Relaxed structures: BaMoO4

In BaMoO4, one Mo atom in 4 was replaced by P or Er. All runs used one cell of 24 atoms, in which the atoms and the lattice relaxed.

P substituting for Mo in BaMoO4 (I41/a), 1 in 4, spin-polarized, relaxed in PBEsol:
24
Lattice="2.7462 -2.7527 6.3569 2.7462 -2.7527 -6.3569 5.4943 5.5074 0" pbc="T T T"
O 4.152 -0.593 -5.397
O 6.819 0.661 -5.361
Ba 8.24 0.001 -3.163
Mo 5.494 2.754 -3.17
O 4.895 -1.599 -2.336
O 6.123 1.429 -2.175
O 2.134 -1.474 -1.01
O 3.36 1.475 -1.01
O 7.594 -1.358 -0.949
O 8.886 1.36 -0.949
Mo 8.232 -2.703 -0.003
Ba 0.075 0.037 0.001
Ba 5.419 -0.036 0.001
Mo 8.248 2.706 -0.003
O 4.088 -2.158 0.96
O 6.915 2.095 0.996
O 6.915 -0.63 2.194
O 9.565 0.633 2.194
O 1.594 -0.596 2.321
O 3.899 0.597 2.321
Ba 5.493 -2.752 3.163
P 2.747 0 3.171
O 3.344 -1.153 4.021
O 7.61 1.326 4.182

P substituting for Mo in BaMoO4 (I41/a), 1 in 4, spin-polarized, relaxed in r2SCAN:
24
Lattice="2.7657 -2.7736 6.4154 2.7657 -2.7736 -6.4154 5.532 5.5478 0" pbc="T T T"
O 4.187 -0.586 -5.452
O 6.86 0.645 -5.422
Ba 8.298 0 -3.192
Mo 5.532 2.774 -3.202
O 4.948 -1.622 -2.367
O 6.147 1.444 -2.208
O 2.17 -1.491 -1.011
O 3.362 1.492 -1.011
O 7.661 -1.377 -0.948
O 8.934 1.377 -0.948
Mo 8.287 -2.725 -0.002
Ba 0.079 0.031 0.002
Ba 5.453 -0.031 0.002
Mo 8.308 2.726 -0.002
O 4.11 -2.187 0.963
O 6.969 2.129 0.994
O 6.968 -0.616 2.222
O 9.627 0.617 2.222
O 1.615 -0.582 2.354
O 3.916 0.582 2.354
Ba 5.532 -2.773 3.192
P 2.766 0 3.202
O 3.349 -1.151 4.049
O 7.683 1.331 4.208

P substituting for Mo in BaMoO4 (I41/a), 1 in 4, spin-polarized, relaxed in HSE06:
24
Lattice="2.7705 -2.7744 6.4418 2.7705 -2.7744 -6.4418 5.5446 5.5523 0" pbc="T T T"
O 4.198 -0.586 -5.493
O 6.862 0.625 -5.45
Ba 8.314 0.003 -3.199
Mo 5.544 2.777 -3.214
O 4.962 -1.625 -2.387
O 6.148 1.452 -2.231
O 2.175 -1.486 -0.998
O 3.368 1.488 -0.998
O 7.697 -1.394 -0.942
O 8.932 1.399 -0.942
Mo 8.305 -2.739 -0.001
Ba 0.058 0.03 0.002
Ba 5.485 -0.028 0.002
Mo 8.323 2.744 -0.001
O 4.116 -2.187 0.949
O 6.996 2.155 0.992
O 6.988 -0.604 2.246
O 9.64 0.609 2.246
O 1.623 -0.578 2.37
O 3.92 0.58 2.37
Ba 5.542 -2.773 3.2
P 2.771 0.001 3.213
O 3.352 -1.148 4.055
O 7.71 1.328 4.211

Er substituting for Mo in BaMoO4 (I41/a), 1 in 4, spin-polarized, relaxed in PBEsol:
24
Lattice="2.8826 -2.6464 6.2073 2.8826 -2.6464 -6.2073 6.0218 5.5493 0" pbc="T T T"
O 7.316 0.868 -5.219
O 4.825 -0.852 -5.051
Ba 2.947 0.064 -3.047
Ba 8.84 0.192 -3.022
O 5.105 -1.28 -2.199
O 6.732 1.619 -2.129
O 2.048 -1.361 -0.965
O 3.845 1.489 -0.965
O 8.073 -1.39 -0.842
O 9.608 1.775 -0.842
Ba 5.975 0.08 -0.06
Ba 11.706 0.305 -0.06
Mo 3.135 2.69 0.122
Mo 8.78 2.988 0.122
O 7.482 2.163 0.988
O 3.951 -1.666 1.156
O 1.214 -0.79 2.056
O 7.586 -0.621 2.088
O 4.679 0.919 2.056
O 10.094 1.005 2.088
Er 2.947 0.064 2.584
Mo 8.84 0.192 3.053
O 3.671 -1.238 4.008
O 8.066 1.412 4.079

Er substituting for Mo in BaMoO4 (I41/a), 1 in 4, spin-polarized, relaxed in HSE06:
24
Lattice="2.9249 -2.7332 6.3535 2.9249 -2.7332 -6.3535 6.0115 5.624 0" pbc="T T T"
O 7.326 0.801 -5.408
O 4.878 -0.888 -5.174
Ba 2.965 0.039 -3.148
Ba 8.896 0.118 -3.107
O 5.151 -1.268 -2.216
O 6.717 1.599 -2.202
O 2.144 -1.429 -0.973
O 3.787 1.508 -0.973
O 8.095 -1.56 -0.836
O 9.697 1.796 -0.836
Ba 6.039 0.104 -0.001
Ba 11.753 0.132 -0.001
Mo 2.825 -2.634 0.106
Mo 3.105 2.712 0.106
O 7.541 2.168 0.945
O 3.977 -1.766 1.179
O 1.227 -0.836 2.082
O 4.703 0.915 2.082
O 7.642 -0.647 2.191
O 10.15 0.884 2.191
Er 2.965 0.039 2.544
Mo 8.896 0.118 3.16
O 3.705 -1.386 4.137
O 8.15 1.371 4.152
